Relaxed structures: La3SnO

In La3SnO, one O atom in 7 was replaced by N or Cl. All runs used one cell of 35 atoms, in which the atoms and the lattice relaxed.

La3SnO (R-3m), relaxed in r2SCAN:
{"group": "R-3m", "cell": {"a": 7.157, "c": 8.763}, "sites": [["La", "9e", 0, 0.5, 0], ["O", "3b", 0, 0, 0.5], ["Sn", "3a", 0, 0, 0]]}

La3SnO (R-3m), relaxed in PBEsol:
{"group": "R-3m", "cell": {"a": 7.057, "c": 8.638}, "sites": [["La", "9e", 0, 0.5, 0], ["O", "3b", 0, 0, 0.5], ["Sn", "3a", 0, 0, 0]]}

La3SnO (started in R-3m), relaxed in HSE06:
{"group": "Pm-3m", "cell": {"a": 5.047}, "sites": [["La", "3c", 0, 0.5, 0.5], ["O", "1b", 0.5, 0.5, 0.5], ["Sn", "1a", 0, 0, 0]]}

La3SnO (R-3m), relaxed in HSE03:
{"group": "R-3m", "cell": {"a": 7.142, "c": 8.749}, "sites": [["La", "9e", 0, 0.5, 0], ["O", "3b", 0, 0, 0.5], ["Sn", "3a", 0, 0, 0]]}

N substituting for O in La3SnO (R-3m), 1 in 7, relaxed in r2SCAN:
{"group": "R-3", "cell": {"a": 18.958, "c": 8.777}, "sites": [["La", "9d", 0, 0.5, 0.5], ["La", "18f", 0.0236, 0.9055, 0.8344], ["La", "18f", 0.024, 0.4045, 0.8344], ["La", "18f", 0.0716, 0.2148, 0.5001], ["N", "3a", 0, 0, 0], ["O", "18f", 0.0481, 0.8092, 0.665], ["Sn", "3b", 0, 0, 0.5], ["Sn", "18f", 0.0477, 0.8092, 0.1669]]}

N substituting for O in La3SnO (R-3m), 1 in 7, relaxed in PBEsol:
{"group": "R-3", "cell": {"a": 18.695, "c": 8.653}, "sites": [["La", "9d", 0, 0.5, 0.5], ["La", "18f", 0.0237, 0.9055, 0.8342], ["La", "18f", 0.0241, 0.4046, 0.8346], ["La", "18f", 0.0715, 0.2147, 0.5001], ["N", "3a", 0, 0, 0], ["O", "18f", 0.0482, 0.8091, 0.6647], ["Sn", "3b", 0, 0, 0.5], ["Sn", "18f", 0.0477, 0.8093, 0.1668]]}

N substituting for O in La3SnO (R-3m), 1 in 7, relaxed in HSE06:
{"group": "R-3", "cell": {"a": 18.907, "c": 8.754}, "sites": [["La", "9d", 0, 0.5, 0.5], ["La", "18f", 0.0235, 0.9056, 0.8345], ["La", "18f", 0.0239, 0.4043, 0.8343], ["La", "18f", 0.0717, 0.2149, 0.5001], ["N", "3a", 0, 0, 0], ["O", "18f", 0.048, 0.8092, 0.6651], ["Sn", "3b", 0, 0, 0.5], ["Sn", "18f", 0.0477, 0.8092, 0.167]]}

N substituting for O in La3SnO (R-3m), 1 in 7, relaxed in HSE03:
{"group": "R-3", "cell": {"a": 18.921, "c": 8.761}, "sites": [["La", "9d", 0, 0.5, 0.5], ["La", "18f", 0.0236, 0.9056, 0.8345], ["La", "18f", 0.024, 0.4044, 0.8343], ["La", "18f", 0.0717, 0.2149, 0.5001], ["N", "3a", 0, 0, 0], ["O", "18f", 0.048, 0.8092, 0.6651], ["Sn", "3b", 0, 0, 0.5], ["Sn", "18f", 0.0477, 0.8092, 0.167]]}

Cl substituting for O in La3SnO (R-3m), 1 in 7, relaxed in r2SCAN:
{"group": "R-3", "cell": {"a": 19.127, "c": 8.841}, "sites": [["Cl", "3a", 0, 0, 0], ["La", "9d", 0, 0.5, 0.5], ["La", "18f", 0.024, 0.4043, 0.8371], ["La", "18f", 0.0258, 0.8984, 0.8228], ["La", "18f", 0.0716, 0.2159, 0.5009], ["O", "18f", 0.0493, 0.8069, 0.659], ["Sn", "3b", 0, 0, 0.5], ["Sn", "18f", 0.0476, 0.8094, 0.1665]]}

Cl substituting for O in La3SnO (R-3m), 1 in 7, relaxed in PBEsol:
{"group": "R-3", "cell": {"a": 18.858, "c": 8.713}, "sites": [["Cl", "3a", 0, 0, 0], ["La", "9d", 0, 0.5, 0.5], ["La", "18f", 0.0241, 0.4041, 0.8371], ["La", "18f", 0.0257, 0.8986, 0.8228], ["La", "18f", 0.0715, 0.216, 0.5006], ["O", "18f", 0.0495, 0.8072, 0.6593], ["Sn", "3b", 0, 0, 0.5], ["Sn", "18f", 0.0476, 0.8095, 0.1664]]}

Cl substituting for O in La3SnO (R-3m), 1 in 7, relaxed in HSE06:
{"group": "R-3", "cell": {"a": 19.075, "c": 8.815}, "sites": [["Cl", "3a", 0, 0, 0], ["La", "9d", 0, 0.5, 0.5], ["La", "18f", 0.024, 0.4043, 0.8373], ["La", "18f", 0.0256, 0.8985, 0.8241], ["La", "18f", 0.0717, 0.2158, 0.5013], ["O", "18f", 0.049, 0.8068, 0.6593], ["Sn", "3b", 0, 0, 0.5], ["Sn", "18f", 0.0475, 0.8093, 0.1666]]}

Cl substituting for O in La3SnO (R-3m), 1 in 7, relaxed in HSE03:
{"group": "R-3", "cell": {"a": 19.09, "c": 8.824}, "sites": [["Cl", "3a", 0, 0, 0], ["La", "9d", 0, 0.5, 0.5], ["La", "18f", 0.0238, 0.4042, 0.8372], ["La", "18f", 0.0255, 0.8984, 0.8237], ["La", "18f", 0.0717, 0.216, 0.5012], ["O", "18f", 0.049, 0.8069, 0.6595], ["Sn", "3b", 0, 0, 0.5], ["Sn", "18f", 0.0476, 0.8094, 0.1665]]}
